Relaxed structures: Mg2ZrTiN4

One point defect at a time was put into Mg2ZrTiN4: N vacancy (next to 3 Mg, 1 Ti and 2 Zr); Ti vacancy; Zr vacancy. The perfect cell has 48 atoms. Its lattice was held, and the atoms relaxed.

Mg2ZrTiN4 (P2/m), relaxed in r2SCAN+D3(BJ):
{"group": "P2/m", "cell": {"a": 5.342, "b": 3.107, "c": 5.37, "beta": 109.55}, "sites": [["Mg", "1a", 0, 0, 0], ["Mg", "1f", 0, 0.5, 0.5], ["N", "2m", 0.2627, 0, 0.744], ["N", "2n", 0.267, 0.5, 0.2651], ["Ti", "1g", 0.5, 0, 0.5], ["Zr", "1e", 0.5, 0.5, 0]]}

A neutral N vacancy (next to 3 Mg, 1 Ti and 2 Zr) in Mg2ZrTiN4 (P2/m), 48-atom cell, relaxed in r2SCAN:
47
Lattice="-5.3679 6.2401 0.0028 -1.7997 -6.2401 5.0832 3.5682 6.2401 5.0804" pbc="T T T"
Mg -5.369 6.225 0.024
N -1.877 3.131 1.301
N -4.416 4.661 1.357
N -4.405 7.743 1.37
Mg -0.923 -1.588 2.531
Ti -3.587 0.093 2.523
Mg -0.921 1.587 2.525
Ti -3.593 3.238 2.523
Mg -0.886 4.666 2.539
Ti -3.447 6.313 2.478
Ti 1.769 3.151 2.564
N -2.756 -1.604 3.744
N -2.777 4.673 3.73
N -2.772 7.758 3.735
N -5.311 0.008 3.784
N -2.745 1.507 3.754
N -5.308 3.147 3.795
N 0.063 3.096 3.786
N 0.063 6.24 3.782
Zr -4.483 -1.563 5.046
Zr -4.493 1.571 5.039
Mg -1.802 -3.123 5.079
Mg -1.831 -0.019 5.128
Zr 0.909 1.604 5.147
Mg -1.789 3.085 5.073
Zr 0.874 4.704 5.072
Mg -1.808 6.224 5.081
Zr 0.888 7.809 5.078
Mg -1.794 9.35 5.077
Zr -4.46 4.641 5.151
N -0.853 -1.587 6.415
N -3.667 0.007 6.389
N -0.849 1.531 6.412
N -3.663 3.129 6.366
N 1.702 3.106 6.373
N -0.852 4.646 6.421
N -3.671 6.24 6.373
N 1.703 6.238 6.397
N -0.851 7.768 6.42
Ti -0.01 0.056 7.641
Mg -2.679 1.576 7.622
Ti -0.035 3.203 7.616
Mg -2.702 4.686 7.631
Mg -2.701 7.795 7.634
N 0.811 -1.601 8.827
N 0.813 1.516 8.828
N -1.745 3.124 8.865

A neutral N vacancy (next to 3 Mg, 1 Ti and 2 Zr) in Mg2ZrTiN4 (P2/m), 48-atom cell, relaxed in PBEsol:
47
Lattice="-5.3509 6.2151 0.0019 -1.7932 -6.2151 5.0625 3.5576 6.2151 5.0606" pbc="T T T"
Mg -0.001 -0.01 0.018
N -1.872 3.116 1.298
N -4.395 4.658 1.357
N -4.386 7.727 1.368
Mg -0.915 -1.574 2.524
Ti -3.583 0.06 2.508
Mg -0.917 1.573 2.519
Ti -3.58 3.187 2.51
Mg -0.882 4.646 2.529
Ti -3.431 6.255 2.462
Ti 1.762 3.105 2.553
N -2.75 -1.581 3.725
N -2.743 1.518 3.732
N -2.774 4.671 3.713
N -2.771 7.736 3.717
N -5.293 0.007 3.765
N -5.288 3.135 3.781
N 0.068 3.083 3.771
N 0.065 6.215 3.765
Zr -4.468 -1.56 5.024
Zr -4.478 1.561 5.016
Mg -1.795 -3.107 5.062
Mg -1.82 -0.012 5.097
Zr 0.911 1.597 5.129
Mg -1.781 3.079 5.055
Zr -4.441 4.616 5.131
Zr 0.872 4.683 5.053
Mg -1.8 6.205 5.06
Zr 0.886 7.775 5.058
Mg -1.786 9.321 5.057
N -3.655 3.115 6.342
N 1.692 3.093 6.349
N -3.662 6.215 6.347
N -0.844 -1.563 6.393
N -3.658 0.005 6.362
N -0.843 1.538 6.39
N -0.845 4.647 6.398
N 1.696 6.211 6.372
N -0.845 7.757 6.397
Ti -0.014 0.024 7.608
Mg -2.67 1.569 7.592
Ti -0.027 3.158 7.593
Mg -2.692 4.667 7.6
Mg -2.692 7.766 7.604
N 0.807 -1.578 8.789
N 0.808 1.531 8.788
N -1.739 3.11 8.829

A neutral N vacancy (next to 3 Mg, 1 Ti and 2 Zr) in Mg2ZrTiN4 (P2/m), 48-atom cell, relaxed in r2SCAN+D3(BJ):
47
Lattice="-5.3425 6.2149 0.0043 -1.7927 -6.2149 5.0619 3.5498 6.2149 5.0576" pbc="T T T"
Mg -0.002 -0.011 0.02
N -1.864 3.117 1.299
N -4.397 4.653 1.355
N -4.388 7.723 1.366
Mg -0.917 -1.578 2.521
Ti -3.571 0.069 2.513
Mg -0.916 1.577 2.516
Ti -3.575 3.2 2.511
Mg -0.883 4.647 2.528
Ti -3.434 6.265 2.47
Ti 1.761 3.116 2.55
N -2.739 -1.584 3.729
N -2.731 1.512 3.738
N -2.761 4.663 3.716
N -2.758 7.735 3.72
N -5.291 0.007 3.767
N -5.289 3.134 3.779
N 0.059 3.083 3.767
N 0.058 6.214 3.764
Zr -4.464 -1.558 5.025
Zr -4.474 1.563 5.019
Mg -1.795 -3.107 5.059
Mg -1.823 -0.013 5.103
Zr 0.902 1.593 5.121
Mg -1.783 3.078 5.053
Zr -4.441 4.623 5.126
Zr 0.869 4.682 5.051
Mg -1.8 6.203 5.061
Zr 0.881 7.776 5.056
Mg -1.788 9.317 5.057
N -3.646 3.115 6.343
N 1.695 3.092 6.347
N -3.652 6.214 6.35
N -0.854 -1.567 6.387
N -3.648 0.006 6.364
N -0.851 1.535 6.385
N -0.852 4.64 6.394
N 1.699 6.211 6.372
N -0.852 7.75 6.394
Ti -0.013 0.032 7.607
Mg -2.67 1.568 7.59
Ti -0.033 3.164 7.586
Mg -2.691 4.666 7.598
Mg -2.691 7.765 7.601
N 0.808 -1.583 8.788
N 0.809 1.524 8.788
N -1.745 3.11 8.826

A neutral Ti vacancy in Mg2ZrTiN4 (P2/m), 48-atom cell, relaxed in r2SCAN:
{"group": "P-1", "cell": {"a": 8.231, "b": 8.247, "c": 8.802, "alpha": 74.39, "beta": 74.14, "gamma": 64.46}, "sites": [["Mg", "1a", 0, 0, 0], ["Mg", "1h", 0.5, 0.5, 0.5], ["Mg", "2i", 0.0836, 0.5839, 0.0832], ["Mg", "2i", 0.1657, 0.1603, 0.1768], ["Mg", "2i", 0.2456, 0.7568, 0.2554], ["Mg", "2i", 0.3358, 0.3392, 0.3328], ["Mg", "2i", 0.41, 0.9182, 0.4179], ["N", "2i", 0.0132, 0.0081, 0.7591], ["N", "2i", 0.0716, 0.5959, 0.3349], ["N", "2i", 0.092, 0.5775, 0.8301], ["N", "2i", 0.1754, 0.1801, 0.4281], ["N", "2i", 0.1785, 0.1744, 0.9131], ["N", "2i", 0.2626, 0.7327, 0.505], ["N", "2i", 0.2632, 0.7397, 0.9984], ["N", "2i", 0.3272, 0.3302, 0.6015], ["N", "2i", 0.3414, 0.3386, 0.0742], ["N", "2i", 0.4068, 0.9235, 0.6693], ["N", "2i", 0.4243, 0.9105, 0.1657], ["N", "2i", 0.494, 0.496, 0.7652], ["Ti", "1e", 0.5, 0.5, 0], ["Ti", "2i", 0.1625, 0.165, 0.6572], ["Ti", "2i", 0.3266, 0.3321, 0.8308], ["Zr", "2i", 0.0815, 0.5937, 0.5793], ["Zr", "2i", 0.2444, 0.7579, 0.742], ["Zr", "2i", 0.4165, 0.9163, 0.916]]}

A neutral Ti vacancy in Mg2ZrTiN4 (P2/m), 48-atom cell, relaxed in PBEsol:
{"group": "P-1", "cell": {"a": 8.201, "b": 8.214, "c": 8.769, "alpha": 74.39, "beta": 74.18, "gamma": 64.48}, "sites": [["Mg", "1a", 0, 0, 0], ["Mg", "1h", 0.5, 0.5, 0.5], ["Mg", "2i", 0.0834, 0.5839, 0.0832], ["Mg", "2i", 0.1654, 0.1605, 0.1769], ["Mg", "2i", 0.2453, 0.7565, 0.2553], ["Mg", "2i", 0.3358, 0.3394, 0.3329], ["Mg", "2i", 0.41, 0.9183, 0.4181], ["N", "2i", 0.0138, 0.0081, 0.7581], ["N", "2i", 0.0712, 0.5956, 0.3349], ["N", "2i", 0.0927, 0.5771, 0.8301], ["N", "2i", 0.1746, 0.1798, 0.4286], ["N", "2i", 0.1786, 0.174, 0.9123], ["N", "2i", 0.2614, 0.7338, 0.5051], ["N", "2i", 0.2637, 0.7394, 0.9982], ["N", "2i", 0.3268, 0.3303, 0.6015], ["N", "2i", 0.3416, 0.3385, 0.0734], ["N", "2i", 0.407, 0.9237, 0.6696], ["N", "2i", 0.4251, 0.9098, 0.1654], ["N", "2i", 0.4933, 0.4956, 0.7656], ["Ti", "1e", 0.5, 0.5, 0], ["Ti", "2i", 0.1632, 0.1656, 0.6582], ["Ti", "2i", 0.3275, 0.3326, 0.8314], ["Zr", "2i", 0.0814, 0.5934, 0.5794], ["Zr", "2i", 0.2447, 0.7577, 0.7424], ["Zr", "2i", 0.4164, 0.9166, 0.916]]}

A neutral Ti vacancy in Mg2ZrTiN4 (P2/m), 48-atom cell, relaxed in r2SCAN+D3(BJ):
{"group": "P-1", "cell": {"a": 8.196, "b": 8.213, "c": 8.764, "alpha": 74.37, "beta": 74.1, "gamma": 64.46}, "sites": [["Mg", "1a", 0, 0, 0], ["Mg", "1h", 0.5, 0.5, 0.5], ["Mg", "2i", 0.0835, 0.584, 0.0832], ["Mg", "2i", 0.1657, 0.1601, 0.1771], ["Mg", "2i", 0.2456, 0.7567, 0.2553], ["Mg", "2i", 0.3359, 0.3392, 0.333], ["Mg", "2i", 0.41, 0.9182, 0.4178], ["N", "2i", 0.0123, 0.0083, 0.7588], ["N", "2i", 0.0721, 0.5956, 0.3344], ["N", "2i", 0.0916, 0.5775, 0.8306], ["N", "2i", 0.1756, 0.1794, 0.4277], ["N", "2i", 0.1777, 0.1743, 0.9131], ["N", "2i", 0.2624, 0.7335, 0.5043], ["N", "2i", 0.2627, 0.7397, 0.9987], ["N", "2i", 0.3276, 0.3301, 0.6008], ["N", "2i", 0.3408, 0.3387, 0.0743], ["N", "2i", 0.4073, 0.9235, 0.6688], ["N", "2i", 0.4242, 0.9103, 0.166], ["N", "2i", 0.4942, 0.4957, 0.7647], ["Ti", "1e", 0.5, 0.5, 0], ["Ti", "2i", 0.1627, 0.1652, 0.6576], ["Ti", "2i", 0.327, 0.3325, 0.8312], ["Zr", "2i", 0.0813, 0.5938, 0.5793], ["Zr", "2i", 0.2442, 0.758, 0.7419], ["Zr", "2i", 0.4164, 0.9164, 0.9159]]}

A neutral Zr vacancy in Mg2ZrTiN4 (P2/m), 48-atom cell, spin-polarized, relaxed in r2SCAN:
{"group": "P-1", "cell": {"a": 8.231, "b": 8.247, "c": 8.802, "alpha": 74.39, "beta": 74.14, "gamma": 64.46}, "sites": [["Mg", "1c", 0, 0.5, 0], ["Mg", "1f", 0.5, 0, 0.5], ["Mg", "2i", 0.083, 0.0848, 0.0845], ["Mg", "2i", 0.1658, 0.6652, 0.1717], ["Mg", "2i", 0.2415, 0.2616, 0.257], ["Mg", "2i", 0.3381, 0.8397, 0.3346], ["Mg", "2i", 0.4051, 0.421, 0.4174], ["N", "2i", 0.0176, 0.4826, 0.7575], ["N", "2i", 0.0769, 0.0859, 0.3454], ["N", "2i", 0.0873, 0.0862, 0.8255], ["N", "2i", 0.1582, 0.6917, 0.413], ["N", "2i", 0.1796, 0.6572, 0.9124], ["N", "2i", 0.243, 0.2407, 0.5176], ["N", "2i", 0.257, 0.2546, 0.9926], ["N", "2i", 0.3312, 0.8348, 0.5856], ["N", "2i", 0.3462, 0.8252, 0.0798], ["N", "2i", 0.4078, 0.4105, 0.6785], ["N", "2i", 0.4207, 0.4243, 0.1575], ["N", "2i", 0.4947, 0.0011, 0.7516], ["Ti", "2i", 0.0671, 0.0985, 0.5855], ["Ti", "2i", 0.2315, 0.2621, 0.7486], ["Ti", "2i", 0.4152, 0.4164, 0.9145], ["Zr", "1d", 0.5, 0, 0], ["Zr", "2i", 0.1654, 0.6634, 0.659], ["Zr", "2i", 0.3334, 0.8332, 0.8289]]}

A neutral Zr vacancy in Mg2ZrTiN4 (P2/m), 48-atom cell, spin-polarized, relaxed in PBEsol (doubtful):
{"group": "P-1", "cell": {"a": 8.201, "b": 8.214, "c": 8.769, "alpha": 74.39, "beta": 74.18, "gamma": 64.48}, "sites": [["Mg", "1c", 0, 0.5, 0], ["Mg", "1f", 0.5, 0, 0.5], ["Mg", "2i", 0.0837, 0.085, 0.0855], ["Mg", "2i", 0.1642, 0.6651, 0.1738], ["Mg", "2i", 0.2413, 0.2636, 0.2585], ["Mg", "2i", 0.3364, 0.8398, 0.3345], ["Mg", "2i", 0.4038, 0.421, 0.4179], ["N", "2i", 0.0173, 0.4835, 0.7587], ["N", "2i", 0.0792, 0.0875, 0.3457], ["N", "2i", 0.0889, 0.0861, 0.8246], ["N", "2i", 0.1588, 0.6914, 0.4137], ["N", "2i", 0.18, 0.656, 0.9134], ["N", "2i", 0.2459, 0.2359, 0.5193], ["N", "2i", 0.259, 0.2553, 0.9932], ["N", "2i", 0.3281, 0.8357, 0.5871], ["N", "2i", 0.3455, 0.825, 0.0804], ["N", "2i", 0.4076, 0.4101, 0.679], ["N", "2i", 0.4212, 0.4234, 0.1574], ["N", "2i", 0.4931, 0.0014, 0.7535], ["Ti", "2i", 0.0776, 0.1005, 0.5804], ["Ti", "2i", 0.2346, 0.2598, 0.7422], ["Ti", "2i", 0.4129, 0.4156, 0.9153], ["Zr", "1d", 0.5, 0, 0], ["Zr", "2i", 0.1631, 0.6636, 0.6588], ["Zr", "2i", 0.333, 0.8321, 0.8302]]}

A neutral Zr vacancy in Mg2ZrTiN4 (P2/m), 48-atom cell, spin-polarized, relaxed in r2SCAN+D3(BJ):
{"group": "P-1", "cell": {"a": 8.196, "b": 8.213, "c": 8.764, "alpha": 74.37, "beta": 74.1, "gamma": 64.46}, "sites": [["Mg", "1c", 0, 0.5, 0], ["Mg", "1f", 0.5, 0, 0.5], ["Mg", "2i", 0.0832, 0.0849, 0.0846], ["Mg", "2i", 0.1655, 0.6651, 0.172], ["Mg", "2i", 0.2416, 0.2617, 0.2571], ["Mg", "2i", 0.3378, 0.8395, 0.3344], ["Mg", "2i", 0.405, 0.4212, 0.4173], ["N", "2i", 0.017, 0.4828, 0.757], ["N", "2i", 0.0776, 0.0855, 0.345], ["N", "2i", 0.0871, 0.0863, 0.8257], ["N", "2i", 0.1581, 0.6909, 0.4128], ["N", "2i", 0.1789, 0.6571, 0.9129], ["N", "2i", 0.2431, 0.2411, 0.517], ["N", "2i", 0.2565, 0.2548, 0.9929], ["N", "2i", 0.3308, 0.8355, 0.5852], ["N", "2i", 0.3455, 0.8252, 0.0804], ["N", "2i", 0.4085, 0.4105, 0.678], ["N", "2i", 0.4204, 0.4242, 0.1577], ["N", "2i", 0.4944, 0.0017, 0.7513], ["Ti", "2i", 0.0684, 0.0978, 0.5853], ["Ti", "2i", 0.2326, 0.2612, 0.7481], ["Ti", "2i", 0.4152, 0.4164, 0.9146], ["Zr", "1d", 0.5, 0, 0], ["Zr", "2i", 0.165, 0.6632, 0.6589], ["Zr", "2i", 0.3331, 0.8331, 0.8292]]}
